Relaxed structures from a DFT study of interstitial Mo in CdS (F-43m)

They can include metastable forms and reference structures, such as a clean host or a free molecule. Learned potentials proposed many of the starting structures, and made any amorphous part.

A periodic cell (Cd27MoS27, charge +4, atomic moments summing to 1.7 μB), relaxed in r2SCAN:
55
Lattice="-8.8163 0 8.8163 0 8.8163 8.8163 -8.8163 8.8163 0" pbc="T T T"
Cd -0.152 0.151 0.148
Cd -2.787 2.781 0.148
Cd -5.89 5.898 0.337
Cd -2.771 0.166 2.773
Cd -0.161 2.772 2.779
Cd -5.876 2.977 2.973
Cd -8.787 5.872 2.974
Cd -2.976 5.868 2.978
Cd -5.88 8.779 2.977
S -4.412 4.401 4.418
S -7.342 7.326 4.413
S -10.282 10.275 4.463
Cd -5.879 0.348 5.88
Cd -8.787 2.975 5.874
Cd -2.971 2.978 5.884
Cd -11.433 5.893 5.875
Cd -5.878 5.874 5.88
Cd -0.335 5.901 5.89
Cd -8.78 8.774 5.88
Cd -2.978 8.78 5.875
Cd -5.882 11.434 5.877
S -7.34 4.397 7.341
S -4.408 7.327 7.343
S -10.256 7.382 7.405
S -7.388 10.246 7.394
S -13.175 10.311 7.401
S -10.31 13.178 7.393
Cd -5.878 2.977 8.79
Cd -8.779 5.865 8.782
Cd -2.976 5.872 8.789
Cd -11.728 8.846 8.846
Cd -5.875 8.774 8.782
Cd -8.836 11.736 8.835
S -10.288 4.444 10.288
S -13.171 7.385 10.322
S -7.4 7.385 10.259
S -16.115 10.271 10.289
S -10.288 10.295 10.288
S -4.456 10.277 10.283
S -13.19 13.18 10.27
S -7.388 13.174 10.314
S -10.282 16.11 10.285
Cd -5.877 5.895 11.442
Cd -8.846 8.849 11.725
Cd -11.74 11.74 11.736
S -10.317 7.387 13.171
S -13.184 10.252 13.184
S -7.396 10.31 13.174
S -10.266 13.177 13.187
S -16.039 13.356 13.366
S -13.35 16.047 13.357
Mo -14.701 14.709 14.711
S -13.356 13.35 16.046
S -10.289 10.274 16.113
S -16.052 16.056 16.058

A periodic cell (Cd27MoS27, charge +2, atomic moments summing to 3.4 μB), relaxed in r2SCAN:
55
Lattice="-8.8163 0 8.8163 0 8.8163 8.8163 -8.8163 8.8163 0" pbc="T T T"
Cd -2.869 0.276 2.868
Cd -5.895 3.008 2.924
Cd -2.915 5.819 2.921
Cd -5.927 8.599 2.893
S -4.406 4.405 4.409
S -7.419 7.211 4.417
S -10.196 10.42 4.425
Cd -8.835 8.798 5.782
Cd -5.951 0.276 5.948
Cd -2.921 3.008 5.894
Cd -5.899 5.817 5.899
Cd -11.721 6.337 5.916
Cd -2.887 8.599 5.93
Cd -5.989 11.309 5.995
S -7.365 4.344 7.367
S -4.412 7.21 7.42
S -10.2 7.424 7.437
S -13.209 10.421 7.436
S -10.26 13.265 7.373
S -7.462 10.12 7.468
Cd -8.815 0.008 8.819
Cd -8.819 5.803 8.816
Cd -11.856 8.799 8.801
Cd -5.777 8.797 8.835
Cd -8.818 11.806 8.818
Cd -11.723 14.66 8.935
Cd -14.716 11.809 8.953
S -13.216 7.212 10.22
S -7.436 7.424 10.197
S -10.169 10.12 10.172
S -4.423 10.424 10.198
S -10.263 4.343 10.273
S -16.123 10.214 10.326
S -7.372 13.264 10.265
S -10.325 16.23 10.325
S -13.204 13.211 10.607
Cd -11.645 11.31 11.642
Cd -5.922 6.32 11.714
Cd -17.492 11.808 11.737
Cd -8.935 14.663 11.723
Cd -8.799 8.799 11.855
S -10.21 7.21 13.224
S -13.222 10.027 13.229
S -7.439 10.424 13.212
Mo -13.222 13.16 13.231
S -10.605 13.215 13.207
S -13.23 16.515 13.22
S -15.843 13.21 13.25
Cd -8.96 11.813 14.717
Cd -17.513 14.662 14.731
S -13.242 13.215 15.849
S -10.322 10.215 16.131
S -16.121 16.229 16.13
Cd -11.732 11.813 17.498
Cd -14.725 14.661 17.522

A periodic cell (Cd27MoS27, atomic moments summing to 3.3 μB), relaxed in r2SCAN:
55
Lattice="-8.8163 0 8.8163 0 8.8163 8.8163 -8.8163 8.8163 0" pbc="T T T"
Cd -0.014 0.018 0.011
Cd -2.885 2.912 0.028
Cd -5.892 5.929 0.145
Cd -2.916 0.006 2.914
Cd -5.852 2.935 2.941
Cd -0.036 2.895 2.882
Cd -5.891 8.798 2.931
S -4.39 4.401 4.401
S -7.341 7.304 4.384
S -10.273 10.27 4.401
Cd -11.574 5.91 5.846
Cd -8.807 8.781 5.833
Cd -5.866 0.021 5.87
Cd -8.785 2.93 5.871
Cd -2.935 2.932 5.86
Cd -5.865 5.876 5.87
Cd -0.139 5.926 5.897
Cd -2.932 8.804 5.892
Cd -5.902 11.514 5.883
S -7.335 4.401 7.34
S -4.379 7.308 7.346
S -13.207 10.268 7.336
S -10.233 7.38 7.363
S -7.382 10.153 7.382
S -10.286 13.182 7.355
Cd -5.871 2.929 8.789
Cd -8.799 5.883 8.814
Cd -11.73 8.829 8.816
Cd -5.824 8.792 8.807
Cd -8.778 11.733 8.784
Cd -11.734 14.671 8.811
S -7.347 7.387 10.241
S -10.275 4.419 10.28
S -13.187 7.389 10.317
S -16.148 10.277 10.277
S -10.271 10.299 10.279
S -4.391 10.281 10.275
S -13.189 13.175 10.253
S -7.346 13.182 10.293
S -10.275 16.141 10.279
Cd -5.837 5.908 11.579
Cd -8.811 8.829 11.734
Cd -8.811 14.67 11.735
Cd -11.741 5.887 11.75
Cd -11.769 11.724 11.771
S -16.375 13.469 12.994
S -10.309 7.393 13.197
S -13.191 10.183 13.19
S -7.327 10.27 13.213
S -10.251 13.176 13.195
S -13.205 16.138 13.215
Mo -14.666 14.148 14.651
S -10.275 10.284 16.152
S -16.162 16.158 16.17
S -13.01 13.469 16.361

A periodic cell (Cd27MoS27, charge +6), relaxed in r2SCAN:
55
Lattice="-8.8163 0 8.8163 0 8.8163 8.8163 -8.8163 8.8163 0" pbc="T T T"
Cd -0.199 0.192 0.193
Cd -2.736 2.725 0.19
Cd -5.89 5.909 0.5
Cd -2.726 0.208 2.727
Cd -0.209 2.719 2.727
Cd -5.857 2.981 2.974
Cd -2.978 5.846 2.978
Cd -8.78 5.888 2.981
Cd -5.896 8.777 2.984
S -4.414 4.402 4.422
S -7.34 7.325 4.419
S -10.283 10.275 4.473
Cd -5.878 0.507 5.879
Cd -8.779 2.98 5.888
Cd -2.974 2.982 5.867
Cd -11.265 5.904 5.877
Cd -5.877 5.876 5.878
Cd -0.501 5.908 5.892
Cd -8.775 8.775 5.865
Cd -2.985 8.776 5.888
Cd -5.887 11.271 5.881
S -7.335 4.401 7.337
S -4.411 7.325 7.34
S -10.245 7.413 7.432
S -7.414 10.241 7.421
S -13.153 10.317 7.421
S -10.315 13.158 7.415
Cd -5.892 2.981 8.783
Cd -8.774 5.849 8.778
Cd -2.983 5.886 8.784
Cd -5.859 8.771 8.776
Cd -11.723 8.859 8.86
Cd -8.846 11.731 8.85
S -7.425 7.413 10.248
S -10.288 4.45 10.282
S -13.147 7.411 10.336
S -16.103 10.268 10.284
S -10.29 10.298 10.29
S -4.466 10.276 10.281
S -13.171 13.161 10.268
S -7.407 13.156 10.321
S -10.282 16.095 10.285
Cd -5.882 5.902 11.28
Cd -8.857 8.861 11.718
Cd -11.73 11.73 11.729
S -10.329 7.411 13.146
S -13.165 10.249 13.164
S -7.414 10.317 13.151
S -10.262 13.159 13.168
S -15.978 13.41 13.43
S -13.41 15.979 13.423
Mo -14.699 14.69 14.706
S -13.421 13.412 15.985
S -15.983 15.979 15.99
S -10.283 10.269 16.097

A periodic cell (Cd27MoS27, charge +1, atomic moments summing to 4 μB), relaxed in r2SCAN:
55
Lattice="-8.8163 0 8.8163 0 8.8163 8.8163 -8.8163 8.8163 0" pbc="T T T"
Cd -2.857 2.876 0.049
Cd -5.868 5.883 0.125
Cd -0.075 2.855 2.845
Cd -2.884 0.024 2.882
Cd -5.849 2.937 2.943
Cd -8.793 5.87 2.937
Cd -2.939 5.875 2.941
Cd -5.882 8.796 2.932
S -4.393 4.397 4.406
S -7.331 7.322 4.403
S -10.278 10.26 4.416
Cd -5.862 0.113 5.879
Cd -8.792 2.934 5.883
Cd -2.936 2.936 5.865
Cd -11.589 5.888 5.866
Cd -5.869 5.864 5.874
Cd -0.134 5.88 5.868
Cd -8.795 8.797 5.858
Cd -2.948 8.805 5.872
Cd -5.887 11.593 5.856
S -7.332 4.391 7.346
S -4.397 7.324 7.337
S -10.245 7.362 7.369
S -7.355 10.249 7.359
S -13.191 10.286 7.364
S -10.288 13.189 7.355
Cd -5.878 2.928 8.805
Cd -8.784 5.873 8.807
Cd -2.937 5.867 8.796
Cd -11.725 8.83 8.826
Cd -5.85 8.806 8.795
Cd -0.03 8.823 8.829
Cd -8.8 11.756 8.815
S -10.278 4.424 10.275
S -13.191 7.363 10.297
S -7.347 7.37 10.262
S -16.149 10.253 10.267
S -10.268 10.29 10.286
S -4.402 10.27 10.277
S -13.195 13.184 10.258
S -7.339 13.192 10.299
S -10.272 16.121 10.274
Cd -5.851 5.883 11.595
Cd -8.81 8.831 11.744
Cd -11.742 11.755 11.755
S -16.248 13.222 13.125
S -10.297 7.367 13.196
S -13.205 10.251 13.192
S -7.343 10.289 13.206
S -10.248 13.19 13.207
S -13.2 16.178 13.22
Mo -14.667 14.46 14.635
S -10.274 10.259 16.138
S -13.142 13.23 16.225
S -16.148 16.155 16.15

A periodic cell (Cd27MoS27, charge +3, atomic moments summing to 2.5 μB), relaxed in r2SCAN:
55
Lattice="-8.8163 0 8.8163 0 8.8163 8.8163 -8.8163 8.8163 0" pbc="T T T"
Cd -0.146 0.15 0.141
Cd -2.875 2.902 0.068
Cd -5.889 5.903 0.3
Cd -2.794 0.155 2.793
Cd -0.081 2.886 2.86
Cd -5.87 2.953 2.973
Cd -8.791 5.87 2.972
Cd -2.96 5.864 2.966
Cd -5.883 8.794 2.969
S -4.411 4.401 4.417
S -7.343 7.331 4.414
S -10.274 10.284 4.446
Cd -5.881 0.235 5.879
Cd -8.79 2.954 5.886
Cd -2.97 2.957 5.878
Cd -11.471 5.901 5.872
Cd -5.878 5.876 5.88
Cd -0.292 5.904 5.886
Cd -8.79 8.791 5.876
Cd -2.967 8.796 5.884
Cd -5.883 11.517 5.877
S -7.34 4.398 7.344
S -4.409 7.33 7.345
S -10.254 7.382 7.398
S -13.195 10.288 7.38
S -7.375 10.259 7.38
S -10.311 13.176 7.382
Cd -5.883 2.954 8.79
Cd -8.794 5.862 8.794
Cd -2.969 5.87 8.792
Cd -11.736 8.843 8.84
Cd -5.869 8.792 8.79
Cd -8.83 11.739 8.832
S -10.286 4.437 10.289
S -13.175 7.384 10.326
S -7.398 7.388 10.252
S -16.132 10.281 10.3
S -10.289 10.291 10.289
S -4.44 10.285 10.276
S -13.196 13.175 10.263
S -7.378 13.171 10.32
S -10.284 16.111 10.289
Cd -5.878 5.902 11.465
Cd -8.84 8.846 11.735
Cd -11.744 11.742 11.743
S -10.32 7.387 13.179
S -13.196 10.261 13.199
S -7.379 10.29 13.197
S -10.261 13.173 13.199
S -16.119 13.31 13.272
S -13.312 16.032 13.309
Mo -14.696 14.653 14.7
S -10.3 10.285 16.134
S -13.266 13.301 16.135
S -16.08 16.033 16.089

A periodic cell (Cd27MoS27, charge +5, atomic moments summing to 0.9 μB), relaxed in r2SCAN:
55
Lattice="-8.8163 0 8.8163 0 8.8163 8.8163 -8.8163 8.8163 0" pbc="T T T"
Cd -0.181 0.174 0.179
Cd -2.747 2.736 0.187
Cd -5.89 5.906 0.396
Cd -0.194 2.732 2.748
Cd -2.749 0.183 2.752
Cd -5.868 2.981 2.975
Cd -8.78 5.877 2.977
Cd -2.98 5.858 2.978
Cd -5.886 8.775 2.984
S -4.411 4.4 4.421
S -7.341 7.323 4.418
S -10.285 10.269 4.47
Cd -5.881 0.418 5.88
Cd -8.784 2.977 5.881
Cd -2.974 2.978 5.878
Cd -11.344 5.907 5.872
Cd -5.878 5.871 5.88
Cd -0.422 5.908 5.888
Cd -8.774 8.774 5.876
Cd -2.985 8.779 5.881
Cd -5.883 11.371 5.878
S -7.341 4.397 7.341
S -4.409 7.324 7.34
S -10.254 7.399 7.421
S -7.395 10.246 7.405
S -13.168 10.315 7.412
S -10.305 13.168 7.402
Cd -5.885 2.98 8.787
Cd -8.776 5.856 8.782
Cd -2.98 5.877 8.786
Cd -5.867 8.771 8.775
Cd -8.835 11.732 8.846
Cd -11.732 8.854 8.857
S -7.41 7.398 10.25
S -10.287 4.444 10.288
S -13.163 7.396 10.33
S -16.109 10.267 10.288
S -10.289 10.297 10.288
S -4.462 10.272 10.286
S -13.185 13.174 10.267
S -7.391 13.168 10.316
S -10.283 16.1 10.287
Cd -5.877 5.903 11.376
Cd -8.846 8.856 11.717
Cd -11.742 11.734 11.728
S -10.321 7.401 13.156
S -13.178 10.251 13.175
S -7.404 10.316 13.162
S -10.27 13.168 13.178
S -16.011 13.396 13.402
S -13.371 16.015 13.392
Mo -14.697 14.705 14.703
S -13.386 13.395 16.001
S -16.023 16.015 16.01
S -10.285 10.268 16.107

A periodic cell (Cd27MoS27, charge +3, atomic moments summing to 2.6 μB), relaxed in r2SCAN:
55
Lattice="-8.8163 0 8.8163 0 8.8163 8.8163 -8.8163 8.8163 0" pbc="T T T"
Cd -2.89 0.073 2.925
Cd -5.809 2.935 2.927
Cd -8.649 5.854 2.925
S -4.365 4.384 4.391
S -7.275 7.336 4.41
S -10.224 10.27 4.408
Cd -2.896 2.948 5.831
Cd -5.806 5.851 5.849
Cd -8.751 8.813 5.872
Cd -11.703 5.851 5.974
Mo -7.268 1.463 7.339
S -7.286 4.116 7.339
S -10.222 7.339 7.346
S -4.362 7.332 7.32
S -13.451 10.269 7.312
S -7.294 10.256 7.333
S -10.226 13.179 7.318
Cd -2.881 5.862 8.706
Cd -11.695 2.935 8.818
Cd -14.647 5.876 8.801
Cd -8.784 5.854 8.822
Cd -11.742 8.783 8.808
Cd -5.834 8.809 8.782
Cd -8.757 11.721 8.783
Cd -9.023 17.376 9.035
Cd -14.376 12.003 9.055
S -16.119 10.273 10.005
S -10.224 10.235 10.245
S -10.236 4.386 10.271
S -13.188 7.319 10.265
S -7.304 7.337 10.259
S -4.37 10.266 10.258
S -7.282 13.176 10.252
S -13.002 13.343 10.44
S -10.363 15.989 10.419
Cd -5.936 5.849 11.742
Cd -11.705 5.871 11.745
Cd -14.641 8.794 11.709
Cd -11.696 11.607 11.75
Cd -17.603 11.753 11.726
Cd -8.774 8.796 11.755
S -10.383 13.341 13.057
S -13.028 15.979 13.07
S -10.224 7.331 13.215
S -13.191 10.231 13.227
S -16.134 13.179 13.23
S -7.284 10.271 13.459
Cd -9.014 11.983 14.437
Cd -14.425 17.35 14.412
Cd -11.676 8.794 14.676
Cd -14.655 11.719 14.688
Cd -17.598 14.692 14.674
S -9.992 10.271 16.161
S -13.193 13.179 16.166
S -16.116 16.38 16.15

A periodic cell (Cd27MoS27, charge +2, atomic moments summing to 3.3 μB), relaxed in r2SCAN:
55
Lattice="-8.8163 0 8.8163 0 8.8163 8.8163 -8.8163 8.8163 0" pbc="T T T"
Cd -2.94 5.632 2.933
Cd -8.814 5.898 2.94
Cd -6.084 8.869 2.951
Cd -8.837 11.74 2.957
S -4.448 4.357 4.437
S -7.355 7.326 4.436
S -10.291 10.268 4.413
Cd -8.792 2.929 5.887
Cd -5.881 5.87 5.882
Cd -8.839 8.815 5.871
Cd -11.768 11.72 5.865
Cd -8.832 14.686 5.905
Cd -5.981 11.881 5.984
Cd -2.922 8.819 6.09
S -7.345 4.402 7.33
S -10.267 7.299 7.322
S -13.275 10.28 7.319
S -10.34 13.219 7.34
S -4.436 7.317 7.37
S -7.364 10.263 7.363
Cd -11.765 8.809 8.606
Cd -8.72 11.904 8.712
Cd -5.897 2.946 8.787
Cd -8.808 5.855 8.794
Cd -2.945 5.902 8.841
Cd -5.875 8.817 8.839
Cd -2.942 11.724 8.828
Cd -5.897 14.674 8.783
Cd -8.824 17.605 8.839
S -10.251 4.359 10.249
S -13.166 7.341 10.345
S -7.343 7.303 10.259
S -10.329 10.228 10.297
S -16.195 10.315 10.252
S -4.405 10.263 10.288
S -13.278 13.242 10.251
S -7.326 13.225 10.317
S -10.288 16.15 10.302
Cd -8.661 8.797 11.746
Cd -5.872 11.716 11.749
Cd -11.732 12.014 11.721
Cd -5.891 5.888 11.772
Mo -11.849 8.989 11.769
Cd -11.761 17.628 11.763
S -10.365 7.344 13.168
S -7.341 10.272 13.238
S -16.198 13.232 13.22
S -13.228 16.145 13.22
S -13.224 10.304 13.282
S -10.237 13.233 13.258
Cd -11.765 14.696 14.67
Cd -14.706 17.596 14.676
S -10.238 10.294 16.196
S -13.192 13.223 16.186
S -16.175 16.149 16.169

A periodic cell (Cd64MoS64, charge +4, atomic moments summing to 1.7 μB), relaxed in r2SCAN:
129
Lattice="-11.755 0 11.755 0 11.755 11.755 -11.755 11.755 0" pbc="T T T"
Cd -0.224 0.228 0.221
Cd -5.651 5.651 0.224
Cd -8.823 8.834 0.359
Cd -2.937 0.002 2.937
Cd -5.879 2.943 2.936
Cd 0.001 2.939 2.938
Cd -2.94 5.878 2.937
Cd -8.811 5.875 3.001
Cd -11.765 8.823 3.002
Cd -5.87 8.812 3.003
Cd -8.82 11.767 3.005
S -4.405 4.404 4.408
S -7.348 7.349 4.423
S -10.283 10.283 4.421
S -13.227 13.227 4.407
Cd -5.642 0.24 5.644
Cd -0.234 5.644 5.646
Cd -8.812 3.008 5.867
Cd -11.747 5.888 5.884
Cd -5.877 5.879 5.879
Cd -14.633 8.823 5.87
Cd -8.818 8.818 5.901
Cd -3.002 8.812 5.871
Cd -5.886 11.747 5.885
Cd -11.756 11.756 5.877
Cd -8.821 14.634 5.873
Cd -14.693 14.696 5.882
S -10.287 7.343 7.345
S -7.344 10.286 7.345
S -10.283 13.209 7.35
S -7.348 4.42 7.351
S -4.421 7.349 7.351
S -13.212 10.282 7.35
S -16.157 13.23 7.39
S -13.227 16.158 7.39
Cd -8.817 0.374 8.818
Cd -11.767 3.008 8.818
Cd -5.867 3.009 8.816
Cd -14.634 5.875 8.818
Cd -8.817 5.902 8.817
Cd -3 5.876 8.815
Cd -17.282 8.832 8.814
Cd -11.732 8.817 8.816
Cd -5.901 8.818 8.818
Cd -0.358 8.835 8.824
Cd -8.816 11.732 8.816
Cd -14.628 11.765 8.815
Cd -3.006 11.768 8.818
Cd -11.76 14.631 8.814
Cd -5.875 14.634 8.818
Cd -8.82 17.294 8.817
S -10.283 4.418 10.283
S -13.211 7.347 10.283
S -7.344 7.343 10.289
S -16.113 10.337 10.34
S -10.287 10.285 10.288
S -4.419 10.283 10.283
S -13.224 13.226 10.307
S -7.349 13.21 10.283
S -19.05 13.278 10.34
S -10.331 16.116 10.334
S -16.158 16.165 10.308
S -13.27 19.059 10.335
Cd -8.816 8.817 11.732
Cd -11.746 11.747 11.748
Cd -14.694 2.941 11.752
Cd -8.82 3.008 11.768
Cd -11.755 5.878 11.754
Cd -5.885 5.888 11.75
Cd -14.63 8.811 11.764
Cd -3.003 8.823 11.767
Cd -17.596 11.795 11.793
Cd -5.877 11.756 11.755
Cd -8.811 14.632 11.761
Cd -14.69 14.698 11.765
Cd -11.784 17.606 11.786
S -13.227 4.404 13.226
S -10.284 7.347 13.211
S -16.16 7.384 13.229
S -13.226 10.302 13.228
S -7.349 10.283 13.212
S -22.001 13.228 13.23
S -16.148 13.242 13.241
S -10.304 13.226 13.225
S -4.406 13.227 13.226
S -19.083 16.165 13.232
S -13.234 16.156 13.236
S -7.386 16.16 13.226
S -16.162 19.085 13.23
S -13.227 22.004 13.228
S -19.049 10.338 13.278
S -10.332 19.057 13.273
Cd -8.821 5.876 14.635
Cd -11.762 8.811 14.631
Cd -5.871 8.823 14.634
Cd -8.812 11.765 14.629
Cd -14.693 11.764 14.694
Cd -17.625 14.698 14.697
Cd -11.762 14.699 14.691
Cd -14.694 17.627 14.694
S -10.338 10.337 16.114
S -13.239 13.243 16.148
S -19.059 19.061 16.121
S -13.23 7.384 16.159
S -16.16 10.304 16.162
S -19.083 13.228 16.165
S -7.386 13.231 16.157
S -22.002 16.157 16.16
S -16.155 16.157 16.154
S -10.304 16.164 16.159
S -13.228 19.084 16.162
S -16.158 22.005 16.159
Cd -8.815 8.832 17.287
Cd -11.791 11.797 17.594
Cd -14.697 14.699 17.623
Cd -17.605 17.607 17.602
S -13.275 10.339 19.049
S -10.337 13.277 19.05
S -16.165 13.229 19.081
S -19.058 16.12 19.057
S -13.229 16.165 19.081
S -16.12 19.059 19.057
S -21.906 19.249 19.245
S -19.236 21.919 19.24
Mo -20.576 20.589 20.58
S -19.241 19.246 21.909
S -21.915 21.925 21.918
S -13.23 13.229 21.999
S -16.16 16.158 21.999

A periodic cell (Cd64MoS64, charge +2, atomic moments summing to 3.4 μB), relaxed in r2SCAN:
129
Lattice="-11.755 0 11.755 0 11.755 11.755 -11.755 11.755 0" pbc="T T T"
Cd -0.007 0.014 0.008
Cd -2.934 2.935 0.006
Cd -2.933 0.014 2.933
Cd -0.005 2.935 2.935
Cd -5.851 3.039 2.872
Cd -8.814 5.899 2.919
Cd -5.881 8.802 2.923
Cd -8.839 11.678 2.89
S -4.391 4.454 4.394
S -7.347 7.346 4.396
S -10.3 10.243 4.396
S -13.222 13.226 4.419
Cd -5.821 0.239 5.819
Cd -8.855 14.518 5.84
Cd -8.836 3.02 5.86
Cd -2.872 3.038 5.852
Cd -11.777 5.9 5.881
Cd -5.876 5.898 5.877
Cd -8.818 8.799 5.877
Cd -2.92 8.801 5.883
Cd -11.807 11.677 5.857
Cd -5.864 11.687 5.866
S -7.347 4.436 7.348
S -10.3 7.346 7.348
S -4.394 7.346 7.349
S -13.297 10.214 7.336
S -7.347 10.257 7.348
S -13.143 16.244 7.339
S -10.326 13.124 7.352
S -16.104 13.346 7.357
Cd -11.824 3.039 8.844
Cd -5.859 3.02 8.835
Cd -8.819 5.898 8.819
Cd -2.918 5.899 8.815
Cd -11.773 8.802 8.813
Cd -5.875 8.799 8.819
Cd -8.83 11.687 8.831
Cd -2.887 11.676 8.839
Cd -14.653 11.815 8.756
Cd -11.815 14.622 8.751
Cd -8.876 0.239 8.874
Cd -17.563 9.274 8.888
Cd -5.838 14.519 8.857
Cd -8.95 17.203 8.953
S -10.303 4.454 10.303
S -13.277 7.339 10.265
S -7.346 7.346 10.3
S -10.306 10.24 10.307
S -4.394 10.242 10.3
S -7.35 13.124 10.327
S -13.23 13.216 10.293
S -19.093 13.346 10.346
S -16.137 16.214 10.313
S -13.169 19.112 10.269
S -16.067 10.428 10.386
S -10.41 15.981 10.413
Cd -11.743 11.758 11.743
Cd -14.708 14.688 11.743
Cd -8.844 3.038 11.822
Cd -11.77 5.913 11.769
Cd -5.88 5.899 11.776
Cd -14.66 8.816 11.79
Cd -8.813 8.801 11.773
Cd -5.855 11.676 11.807
Cd -17.696 11.815 11.798
Cd -8.749 14.621 11.816
Cd -11.796 17.634 11.798
Cd -14.681 20.544 11.769
S -7.337 16.245 13.144
S -13.224 4.414 13.226
S -16.184 7.339 13.175
S -19.114 10.215 13.155
S -13.226 10.311 13.225
S -22.031 13.226 13.228
S -16.158 13.216 13.221
S -10.291 13.216 13.231
S -4.418 13.226 13.223
S -13.225 16.127 13.226
S -10.268 19.113 13.172
S -13.224 22.038 13.226
S -10.265 7.339 13.277
S -7.334 10.214 13.297
S -19.112 16.244 13.306
S -16.181 19.113 13.28
Cd -17.7 14.622 14.635
Cd -14.679 5.913 14.681
Cd -11.791 8.816 14.659
Cd -14.707 11.759 14.707
Cd -8.754 11.814 14.653
Cd -11.741 14.688 14.708
Cd -14.653 17.634 14.654
Cd -11.768 20.545 14.682
Cd -20.582 17.678 14.816
Cd -17.617 20.548 14.808
S -16.039 15.981 16.04
S -16.141 10.241 16.146
S -10.385 10.428 16.065
S -19.098 13.124 16.125
S -7.357 13.348 16.103
S -10.313 16.215 16.138
S -13.171 7.338 16.186
S -13.22 13.216 16.158
S -22.009 16.112 16.196
S -13.28 19.114 16.182
S -16.199 22.107 16.198
S -19.092 19.1 16.486
Cd -17.499 17.204 17.499
Cd -8.892 9.265 17.559
Cd -23.386 17.677 17.625
Cd -14.809 20.55 17.617
Cd -11.797 11.814 17.695
Cd -14.635 14.622 17.7
S -13.151 10.214 19.116
S -16.122 13.124 19.1
S -10.348 13.348 19.093
S -19.101 15.978 19.104
S -13.307 16.245 19.113
S -21.718 19.1 19.115
Mo -19.101 19.055 19.105
S -16.486 19.103 19.093
S -19.105 22.332 19.1
Cd -14.82 17.68 20.581
Cd -23.395 20.548 20.59
S -19.112 19.102 21.721
S -13.226 13.226 22.032
S -16.194 16.113 22.011
S -22.005 22.107 22.008
Cd -17.623 17.68 23.388
Cd -20.587 20.549 23.399

A periodic cell (Cd64MoS64, atomic moments summing to 3.4 μB), relaxed in r2SCAN:
129
Lattice="-11.755 0 11.755 0 11.755 11.755 -11.755 11.755 0" pbc="T T T"
Cd -0.01 0.009 0.008
Cd -2.94 2.951 0.009
Cd -5.848 5.842 0.028
Cd -8.83 8.884 0.173
Cd -0.011 2.948 2.937
Cd -5.869 2.95 2.939
Cd -8.815 5.874 2.951
Cd -8.845 11.788 2.968
S -4.406 4.421 4.406
S -7.343 7.347 4.402
S -10.292 10.267 4.399
S -13.229 13.225 4.405
Cd -0.032 5.837 5.844
Cd -8.835 14.635 5.845
Cd -5.871 0.006 5.87
Cd -8.814 2.942 5.879
Cd -2.943 2.947 5.868
Cd -11.749 5.874 5.883
Cd -5.879 5.885 5.879
Cd -8.815 8.812 5.876
Cd -11.773 11.727 5.86
Cd -5.873 11.745 5.874
S -7.346 4.409 7.348
S -10.285 7.344 7.348
S -4.401 7.347 7.344
S -13.234 10.266 7.34
S -7.343 10.276 7.344
S -16.167 13.232 7.338
S -10.301 13.187 7.331
S -13.225 16.16 7.351
Cd -8.816 0.028 8.816
Cd -11.753 2.941 8.818
Cd -5.879 2.941 8.816
Cd -14.68 5.871 8.817
Cd -8.816 5.879 8.817
Cd -2.951 5.872 8.815
Cd -11.758 8.811 8.818
Cd -5.875 8.812 8.815
Cd -17.447 8.882 8.802
Cd -0.175 8.884 8.831
Cd -8.817 11.744 8.816
Cd -14.665 11.786 8.787
Cd -2.97 11.79 8.845
Cd -11.795 14.628 8.794
Cd -5.848 14.638 8.833
Cd -8.84 17.308 8.828
S -10.285 4.408 10.286
S -13.231 7.345 10.29
S -7.347 7.344 10.286
S -10.289 10.275 10.289
S -4.399 10.269 10.292
S -16.095 10.36 10.309
S -19.1 13.222 10.287
S -13.242 13.212 10.308
S -7.332 13.188 10.299
S -16.166 16.158 10.285
S -13.242 19.083 10.3
S -10.355 15.993 10.351
Cd -5.883 5.873 11.749
Cd -11.716 17.629 11.715
Cd -8.817 2.94 11.753
Cd -11.754 5.883 11.754
Cd -14.695 8.819 11.762
Cd -8.818 8.811 11.757
Cd -11.759 11.743 11.76
Cd -5.861 11.729 11.77
Cd -17.628 11.763 11.761
Cd -8.796 14.631 11.791
Cd -14.689 14.709 11.769
Cd -14.698 20.56 11.769
S -13.228 4.421 13.228
S -10.29 7.346 13.231
S -16.161 7.353 13.229
S -13.232 10.281 13.232
S -7.339 10.267 13.233
S -22.05 13.234 13.222
S -16.16 13.238 13.229
S -10.306 13.214 13.241
S -4.406 13.226 13.227
S -19.102 16.157 13.22
S -13.213 16.188 13.214
S -7.352 16.163 13.223
S -16.161 19.084 13.222
S -10.3 19.083 13.241
S -13.224 22.034 13.223
S -19.082 10.359 13.291
Cd -14.696 5.896 14.693
Cd -8.819 5.87 14.679
Cd -17.628 8.822 14.693
Cd -11.761 8.819 14.697
Cd -14.694 11.765 14.695
Cd -8.785 11.788 14.663
Cd -2.94 11.751 14.693
Cd -17.619 14.709 14.7
Cd -11.768 14.709 14.689
Cd -14.697 17.618 14.697
Cd -17.614 20.559 14.685
Cd -11.77 20.559 14.697
S -10.307 10.363 16.094
S -19.083 13.216 16.149
S -19.084 19.081 16.14
S -13.23 7.351 16.159
S -16.157 10.283 16.157
S -13.228 13.239 16.161
S -7.336 13.235 16.166
S -22.035 16.159 16.162
S -16.18 16.19 16.181
S -10.284 16.159 16.167
S -13.222 19.084 16.162
S -16.165 22.033 16.165
Cd -8.8 8.883 17.444
Cd -14.691 8.822 17.628
Cd -11.759 11.764 17.629
Cd -14.699 14.71 17.619
Cd -14.688 20.558 17.614
Cd -17.682 17.629 17.681
S -22.275 19.407 18.862
S -13.292 10.362 19.083
S -16.15 13.218 19.083
S -10.285 13.224 19.101
S -19.055 16.011 19.051
S -13.219 16.158 19.103
S -16.142 19.081 19.085
S -19.109 22.013 19.11
Mo -20.562 19.958 20.551
S -16.164 16.162 22.034
S -22.035 22.02 22.036
S -13.222 13.236 22.051
S -18.875 19.4 22.264
